Relaxed structures: GeSi2C3

In GeSi2C3, every Si atom was replaced by Sn or Pb. Each began in the structure of GeSi2C3, and the atoms and the lattice relaxed within its symmetry.

GeSi2C3 (P3m1), unstable to distortion according to a learned potential, relaxed in rev-vdW-DF2 (VASP):
{"group": "P3m1", "cell": {"a": 2.841, "c": 10.067}, "sites": [["C", "1a", 0, 0, 0.7], ["C", "1b", "1/3", "2/3", 0.6526], ["C", "1c", "2/3", "1/3", 0.3667], ["Ge", "1b", "1/3", "2/3", 0.4527], ["Si", "1a", 0, 0, 0.8969], ["Si", "1c", "2/3", "1/3", 0.1811]]}

GeSn2C3 (P3m1), unstable to distortion according to a learned potential, relaxed in rev-vdW-DF2 (VASP):
{"group": "P3m1", "cell": {"a": 3.029, "c": 11.165}, "sites": [["C", "1a", 0, 0, 0.6796], ["C", "1b", "1/3", "2/3", 0.6381], ["C", "1c", "2/3", "1/3", 0.3939], ["Ge", "1b", "1/3", "2/3", 0.4581], ["Sn", "1a", 0, 0, 0.8859], ["Sn", "1c", "2/3", "1/3", 0.1944]]}

GePb2C3 (P3m1), unstable to distortion according to a learned potential, relaxed in rev-vdW-DF2 (VASP):
{"group": "P3m1", "cell": {"a": 3.088, "c": 11.43}, "sites": [["C", "1a", 0, 0, 0.6746], ["C", "1b", "1/3", "2/3", 0.636], ["C", "1c", "2/3", "1/3", 0.4011], ["Ge", "1b", "1/3", "2/3", 0.4583], ["Pb", "1a", 0, 0, 0.8857], ["Pb", "1c", "2/3", "1/3", 0.1942]]}
